Relaxed structures: TiIr2Co3Al2

One point defect at a time was put into TiIr2Co3Al2: Co vacancy (8-fold site); Al-on-Co antisite (8-fold site); Co vacancy (14-fold site). The perfect cell has 32 atoms. Its lattice was held, and the atoms relaxed.

TiIr2Co3Al2 (P-4m2), spin-polarized, relaxed in r2SCAN:
{"group": "P-4m2", "cell": {"a": 4.188, "c": 5.905}, "sites": [["Al", "1b", 0.5, 0.5, 0], ["Al", "1d", 0, 0, 0.5], ["Co", "1c", 0.5, 0.5, 0.5], ["Co", "2g", 0, 0.5, 0.263], ["Ir", "2g", 0, 0.5, 0.7492], ["Ti", "1a", 0, 0, 0]]}

TiIr2Co3Al2 (P-4m2), spin-polarized, relaxed in PBEsol:
{"group": "P-4m2", "cell": {"a": 4.119, "c": 5.928}, "sites": [["Al", "1b", 0.5, 0.5, 0], ["Al", "1d", 0, 0, 0.5], ["Co", "1c", 0.5, 0.5, 0.5], ["Co", "2g", 0, 0.5, 0.2581], ["Ir", "2g", 0, 0.5, 0.7472], ["Ti", "1a", 0, 0, 0]]}

A neutral Co vacancy (8-fold site) in TiIr2Co3Al2 (P-4m2), 32-atom cell, spin-polarized, relaxed in PBEsol:
{"group": "I-4m2", "cell": {"a": 8.239, "c": 11.857}, "sites": [["Al", "2a", 0, 0, 0], ["Al", "2b", 0, 0, 0.5], ["Al", "4f", 0, 0.5, 0.0038], ["Al", "8h", 0.2475, 0.2525, 0.25], ["Co", "2d", 0, 0.5, 0.75], ["Co", "4e", 0, 0, 0.2503], ["Co", "8i", 0, 0.2471, 0.3727], ["Co", "8i", 0, 0.2526, 0.8705], ["Ir", "8i", 0, 0.2482, 0.1269], ["Ir", "8i", 0, 0.2508, 0.6274], ["Ti", "8g", 0.2497, 0.2497, 0.5]]}

A neutral Al-on-Co antisite (8-fold site) in TiIr2Co3Al2 (P-4m2), 32-atom cell, spin-polarized, relaxed in r2SCAN:
{"group": "I-4m2", "cell": {"a": 8.377, "c": 11.81}, "sites": [["Al", "2a", 0, 0, 0], ["Al", "2b", 0, 0, 0.5], ["Al", "2d", 0, 0.5, 0.75], ["Al", "4f", 0, 0.5, 0.0002], ["Al", "8h", 0.2498, 0.2502, 0.75], ["Co", "2c", 0, 0.5, 0.25], ["Co", "4e", 0, 0, 0.2502], ["Co", "8i", 0, 0.2468, 0.6296], ["Co", "8i", 0, 0.2507, 0.1313], ["Ir", "8i", 0, 0.2482, 0.8744], ["Ir", "8i", 0, 0.2494, 0.3748], ["Ti", "8g", 0.2497, 0.2497, 0.5]]}

A neutral Al-on-Co antisite (8-fold site) in TiIr2Co3Al2 (P-4m2), 32-atom cell, spin-polarized, relaxed in PBEsol:
{"group": "I-4m2", "cell": {"a": 8.239, "c": 11.857}, "sites": [["Al", "2a", 0, 0, 0], ["Al", "2b", 0, 0, 0.5], ["Al", "2c", 0, 0.5, 0.25], ["Al", "4f", 0, 0.5, 0.5007], ["Al", "8h", 0.2475, 0.2525, 0.75], ["Co", "2d", 0, 0.5, 0.75], ["Co", "4e", 0, 0, 0.2504], ["Co", "8i", 0, 0.249, 0.3716], ["Co", "8i", 0, 0.25, 0.872], ["Ir", "8i", 0, 0.2482, 0.1271], ["Ir", "8i", 0, 0.2491, 0.626], ["Ti", "8g", 0.2497, 0.2497, 0.5]]}

A neutral Co vacancy (14-fold site) in TiIr2Co3Al2 (P-4m2), 32-atom cell, spin-polarized, relaxed in r2SCAN:
{"group": "Imm2", "cell": {"a": 8.377, "b": 8.377, "c": 11.81}, "sites": [["Al", "4c", 0.2461, 0.5, 0.9936], ["Al", "4c", 0.248, 0, 0.0036], ["Al", "4d", 0, 0.2438, 0.2491], ["Al", "4d", 0, 0.267, 0.754], ["Co", "2a", 0, 0, 0.3702], ["Co", "2a", 0, 0, 0.8653], ["Co", "2b", 0, 0.5, 0.3667], ["Co", "4c", 0.243, 0.5, 0.754], ["Co", "4c", 0.2492, 0, 0.7492], ["Co", "8e", 0.2496, 0.2464, 0.6311], ["Ir", "2a", 0, 0, 0.1237], ["Ir", "2a", 0, 0, 0.6267], ["Ir", "2b", 0, 0.5, 0.1281], ["Ir", "2b", 0, 0.5, 0.6207], ["Ir", "8e", 0.2484, 0.2561, 0.3747], ["Ti", "4d", 0, 0.2481, 0.5009], ["Ti", "4d", 0, 0.2547, 0.9979]]}

A neutral Co vacancy (14-fold site) in TiIr2Co3Al2 (P-4m2), 32-atom cell, spin-polarized, relaxed in PBEsol:
{"group": "Imm2", "cell": {"a": 8.239, "b": 8.239, "c": 11.857}, "sites": [["Al", "4c", 0.2369, 0, 0.4961], ["Al", "4c", 0.2495, 0, 0.0007], ["Al", "4d", 0, 0.2461, 0.2544], ["Al", "4d", 0, 0.2526, 0.7491], ["Co", "2a", 0, 0, 0.8778], ["Co", "2b", 0, 0.5, 0.3804], ["Co", "2b", 0, 0.5, 0.8815], ["Co", "4d", 0, 0.2413, 0.4962], ["Co", "4d", 0, 0.2493, 0.0008], ["Co", "8e", 0.2497, 0.2502, 0.1206], ["Ir", "2a", 0, 0, 0.1224], ["Ir", "2a", 0, 0, 0.6277], ["Ir", "2b", 0, 0.5, 0.1208], ["Ir", "2b", 0, 0.5, 0.6221], ["Ir", "8e", 0.2464, 0.2478, 0.8769], ["Ti", "4c", 0.2458, 0, 0.2527], ["Ti", "4c", 0.2473, 0.5, 0.2491]]}
